Relaxed structures: Ti2Ru4PtAl3

In Ti2Ru4PtAl3, one Al atom in 9 (next to 3 Al, 8 Ru and 3 Ti) was replaced by Zn or Ga. All runs used one cell of 30 atoms, in which the atoms and the lattice relaxed.

Ti2Ru4PtAl3 (Cm), relaxed in r2SCAN:
{"group": "Cm", "cell": {"a": 7.417, "b": 4.282, "c": 9.068, "beta": 105.81}, "sites": [["Al", "2a", 0.0999, 0.5, 0.7997], ["Al", "2a", 0.202, 0, 0.6059], ["Al", "2a", 0.3982, 0, 0.1946], ["Pt", "2a", 0.1, 0, 0.2999], ["Ru", "2a", 0.2012, 0.5, 0.1037], ["Ru", "2a", 0.2998, 0, 0.8996], ["Ru", "2a", 0.3993, 0.5, 0.6979], ["Ru", "2a", 0.4993, 0, 0.4979], ["Ti", "2a", 0.303, 0.5, 0.409], ["Ti", "2a", 0.4972, 0.5, 0.9917]]}

Ti2Ru4PtAl3 (started in Cm), relaxed in PBEsol (doubtful: it relaxed to a cell whose proportions differ from the given one's by over 8%):
{"group": "R3m", "cell": {"a": 4.267, "c": 26.053}, "sites": [["Al", "3a", 0, 0, 0.2016], ["Al", "3a", 0, 0, 0.3983], ["Al", "3a", 0, 0, 0.6002], ["Pt", "3a", 0, 0, 0.0999], ["Ru", "3a", 0, 0, 0.2998], ["Ru", "3a", 0, 0, 0.4994], ["Ru", "3a", 0, 0, 0.7013], ["Ru", "3a", 0, 0, 0.8993], ["Ti", "3a", 0, 0, 0.803], ["Ti", "3a", 0, 0, 0.9972]]}

Ti2Ru4PtAl3 (Cm), relaxed in HSE06:
{"group": "Cm", "cell": {"a": 7.387, "b": 4.265, "c": 9.039, "beta": 105.8}, "sites": [["Al", "2a", 0.1021, 0.5, 0.8062], ["Al", "2a", 0.2977, 0.5, 0.3932], ["Al", "2a", 0.4001, 0, 0.2004], ["Pt", "2a", 0.4, 0.5, 0.7], ["Ru", "2a", 0.0011, 0.5, 0.5032], ["Ru", "2a", 0.1007, 0, 0.3023], ["Ru", "2a", 0.2, 0.5, 0.1], ["Ru", "2a", 0.2987, 0, 0.896], ["Ti", "2a", 0.0029, 0, 0.0085], ["Ti", "2a", 0.1967, 0, 0.5902]]}

Ti2Ru4PtAl3 (Cm), relaxed in HISS:
{"group": "Cm", "cell": {"a": 7.358, "b": 4.25, "c": 9.016, "beta": 105.79}, "sites": [["Al", "2a", 0.1022, 0.5, 0.8065], ["Al", "2a", 0.2975, 0.5, 0.3925], ["Al", "2a", 0.4002, 0, 0.2008], ["Pt", "2a", 0.4, 0.5, 0.6999], ["Ru", "2a", 0.0014, 0.5, 0.5039], ["Ru", "2a", 0.1008, 0, 0.3024], ["Ru", "2a", 0.1998, 0.5, 0.0995], ["Ru", "2a", 0.2986, 0, 0.8958], ["Ti", "2a", 0.0028, 0, 0.0084], ["Ti", "2a", 0.1967, 0, 0.5902]]}

Zn substituting for Al (next to 3 Al, 8 Ru and 3 Ti) in Ti2Ru4PtAl3 (Cm), 1 in 9, relaxed in r2SCAN:
30
Lattice="6.4305 -3.7127 -0.0003 6.4308 3.7132 -0.0002 -2.1438 1.2377 8.705" pbc="T T T"
Ru 2.145 1.238 0.903
Ru 6.43 1.238 0.93
Ru 10.718 1.237 0.903
Al 2.144 -1.237 1.691
Al 6.431 -1.238 1.691
Al 4.286 2.476 1.701
Pt 0.001 0.003 2.61
Pt 4.284 -0.002 2.61
Pt 8.576 -0.001 2.61
Ti 4.286 -2.474 3.562
Ti 2.142 1.238 3.562
Ti 6.431 1.237 3.557
Ru 2.143 -1.238 4.336
Ru 6.43 -1.237 4.336
Ru 4.287 2.475 4.348
Al 0.001 0 5.269
Al 4.287 -0.001 5.269
Al 8.572 0.001 5.272
Ru 4.287 -2.47 6.067
Ru 2.139 1.235 6.068
Ru 6.435 1.236 6.07
Al 2.143 -1.238 6.964
Al 6.43 -1.237 6.964
Zn 4.287 2.476 6.989
Ru 0.012 0.007 7.827
Ru 4.287 -0.014 7.827
Ru 8.563 0.007 7.831
Ti 2.147 1.241 8.621
Ti 6.428 1.24 8.619
Ti 10.716 1.233 8.62

Zn substituting for Al (next to 3 Al, 8 Ru and 3 Ti) in Ti2Ru4PtAl3 (Cm), 1 in 9, relaxed in PBEsol (doubtful: it relaxed to a cell whose proportions differ from the given one's by over 8%):
30
Lattice="6.4071 -3.6991 0.0002 6.4072 3.6994 0.0001 -2.1355 1.2329 8.6655" pbc="T T T"
Ru 2.137 1.233 0.9
Ru 6.407 1.233 0.927
Ru 10.679 1.232 0.9
Al 2.137 -1.232 1.685
Al 6.407 -1.235 1.685
Al 4.27 2.467 1.694
Pt 0.001 0.003 2.597
Pt 4.269 -0.002 2.597
Pt 8.545 -0.001 2.597
Ti 4.271 -2.465 3.545
Ti 2.134 1.233 3.545
Ti 6.409 1.232 3.542
Ru 2.136 -1.233 4.32
Ru 6.407 -1.233 4.32
Ru 4.272 2.466 4.33
Al 4.272 0.002 5.239
Al 8.544 0 5.241
Al 6.406 3.698 5.239
Ru 4.271 -2.461 6.041
Ru 2.132 1.231 6.041
Ru 6.411 1.231 6.043
Al 2.136 -1.233 6.941
Al 6.407 -1.233 6.941
Zn 4.271 2.466 6.962
Ru 0.012 0.007 7.791
Ru 4.271 -0.014 7.791
Ru 8.532 0.006 7.794
Ti 2.144 1.239 8.579
Ti 6.401 1.237 8.578
Ti 10.678 1.224 8.579

Zn substituting for Al (next to 3 Al, 8 Ru and 3 Ti) in Ti2Ru4PtAl3 (Cm), 1 in 9, relaxed in HSE06:
30
Lattice="6.409 -3.7003 -0.001 6.4098 3.7016 -0.0005 -2.1374 1.234 8.6727" pbc="T T T"
Ru 4.273 -2.467 0.903
Ru 2.137 1.234 0.903
Ru 6.409 1.235 0.93
Al 2.136 -1.234 1.678
Al 6.409 -1.233 1.678
Al 4.273 2.468 1.688
Pt 0 0.004 2.602
Pt 4.27 -0.001 2.601
Pt 8.548 0 2.601
Ti 4.271 -2.464 3.556
Ti 2.133 1.234 3.556
Ti 6.411 1.233 3.55
Ru 2.135 -1.233 4.31
Ru 6.408 -1.232 4.31
Ru 4.273 2.468 4.318
Al 4.273 0.003 5.256
Al 8.546 0.001 5.259
Al 6.408 3.7 5.256
Ru 4.272 -2.455 6.04
Ru 2.126 1.228 6.041
Ru 6.418 1.229 6.043
Al 2.135 -1.233 6.937
Al 6.409 -1.232 6.936
Zn 4.272 2.468 6.96
Ru 0.014 0.009 7.802
Ru 4.272 -0.016 7.802
Ru 8.531 0.009 7.806
Ti 2.136 1.236 8.586
Ti 6.41 1.234 8.584
Ti 10.68 1.234 8.585

Ga substituting for Al (next to 3 Al, 8 Ru and 3 Ti) in Ti2Ru4PtAl3 (Cm), 1 in 9, relaxed in r2SCAN:
30
Lattice="6.4243 -3.7091 0.0005 6.4239 3.7083 0.0003 -2.1409 1.2361 8.727" pbc="T T T"
Ru 4.283 -2.473 0.903
Ru 2.142 1.236 0.903
Ru 6.423 1.236 0.922
Al 2.144 -1.235 1.697
Al 6.424 -1.239 1.697
Al 4.28 2.473 1.704
Pt 0.001 0.001 2.617
Pt 4.283 -0.002 2.617
Pt 8.565 0 2.618
Ti 2.144 1.238 3.567
Ti 6.422 1.237 3.568
Ti 10.707 1.232 3.567
Ru 2.142 -1.237 4.342
Ru 6.425 -1.237 4.342
Ru 4.283 2.472 4.357
Al 0.012 0.006 5.282
Al 4.283 -0.014 5.282
Al 8.554 0.006 5.284
Ru 2.147 1.238 6.087
Ru 6.42 1.238 6.089
Ru 10.707 1.23 6.087
Al 2.142 -1.237 6.976
Al 6.425 -1.237 6.976
Ga 4.283 2.472 7.008
Ru 0.008 0.004 7.851
Ru 4.283 -0.009 7.851
Ru 8.559 0.003 7.854
Ti 2.142 1.236 8.652
Ti 6.425 1.236 8.653
Ti 10.707 1.235 8.653

Ga substituting for Al (next to 3 Al, 8 Ru and 3 Ti) in Ti2Ru4PtAl3 (Cm), 1 in 9, relaxed in PBEsol (doubtful: it relaxed to a cell whose proportions differ from the given one's by over 8%):
30
Lattice="6.402 -3.6962 0.0003 6.4015 3.6954 0.0002 -2.1337 1.2319 8.6862" pbc="T T T"
Ru 4.268 -2.465 0.9
Ru 2.134 1.232 0.9
Ru 6.401 1.232 0.919
Al 2.136 -1.231 1.691
Al 6.402 -1.235 1.691
Al 4.265 2.465 1.697
Pt 0.001 0.001 2.603
Pt 4.268 -0.002 2.603
Pt 8.535 0 2.604
Ti 2.136 1.233 3.55
Ti 10.669 1.228 3.55
Ti 6.399 1.233 3.552
Ru 2.135 -1.232 4.323
Ru 6.402 -1.233 4.323
Ru 4.267 2.464 4.339
Al 0.011 0.006 5.249
Al 4.268 -0.013 5.25
Al 8.525 0.006 5.251
Ru 2.139 1.234 6.059
Ru 6.397 1.234 6.062
Ru 10.67 1.225 6.059
Al 2.134 -1.232 6.951
Al 6.402 -1.233 6.952
Ga 4.268 2.464 6.981
Ru 0.007 0.004 7.813
Ru 4.268 -0.009 7.813
Ru 8.529 0.003 7.815
Ti 2.136 1.233 8.61
Ti 6.401 1.232 8.61
Ti 10.669 1.229 8.61

Ga substituting for Al (next to 3 Al, 8 Ru and 3 Ti) in Ti2Ru4PtAl3 (Cm), 1 in 9, relaxed in HSE06:
30
Lattice="6.3986 -3.6943 0.0003 6.3988 3.6945 0.0002 -2.1326 1.2312 8.7013" pbc="T T T"
Ru 4.266 -2.463 0.904
Ru 2.134 1.232 0.903
Ru 6.398 1.232 0.921
Al 2.135 -1.231 1.686
Al 6.399 -1.233 1.686
Al 4.264 2.464 1.692
Pt 0.001 0.001 2.609
Pt 4.266 -0.001 2.609
Pt 8.531 0 2.61
Ti 2.134 1.232 3.562
Ti 6.398 1.232 3.564
Ti 10.665 1.23 3.563
Ru 2.133 -1.232 4.32
Ru 6.399 -1.232 4.32
Ru 4.266 2.463 4.329
Al 0.01 0.005 5.275
Al 4.266 -0.011 5.275
Al 8.521 0.006 5.276
Ru 2.136 1.233 6.066
Ru 6.397 1.233 6.069
Ru 10.665 1.229 6.067
Al 2.133 -1.231 6.955
Al 6.399 -1.232 6.955
Ga 4.266 2.463 6.983
Ru 0.008 0.004 7.833
Ru 4.266 -0.009 7.833
Ru 8.524 0.004 7.835
Ti 4.266 -2.462 8.626
Ti 2.132 1.231 8.626
Ti 6.401 1.231 8.626

Ga substituting for Al (next to 3 Al, 8 Ru and 3 Ti) in Ti2Ru4PtAl3 (Cm), 1 in 9, relaxed in HISS:
30
Lattice="6.3724 -3.6791 -0.0005 6.3734 3.6809 -0.0003 -2.1247 1.2267 8.6811" pbc="T T T"
Ru 4.249 -2.453 0.903
Ru 2.125 1.227 0.903
Ru 6.372 1.228 0.919
Al 2.126 -1.225 1.679
Al 6.373 -1.228 1.679
Al 4.247 2.455 1.685
Pt 0.001 0.001 2.604
Pt 4.248 0 2.603
Pt 8.496 0.002 2.603
Ti 2.125 1.228 3.554
Ti 6.372 1.228 3.554
Ti 10.621 1.227 3.553
Ru 2.124 -1.226 4.303
Ru 6.372 -1.226 4.303
Ru 4.248 2.455 4.311
Al 0.01 0.006 5.269
Al 4.249 -0.011 5.268
Al 8.486 0.008 5.269
Ru 2.127 1.229 6.051
Ru 6.37 1.23 6.053
Ru 10.621 1.225 6.05
Al 2.124 -1.226 6.934
Al 6.372 -1.226 6.934
Ga 4.249 2.454 6.963
Ru 0.007 0.004 7.819
Ru 4.249 -0.007 7.819
Ru 8.491 0.005 7.82
Ti 4.247 -2.451 8.607
Ti 2.122 1.227 8.607
Ti 6.374 1.227 8.607
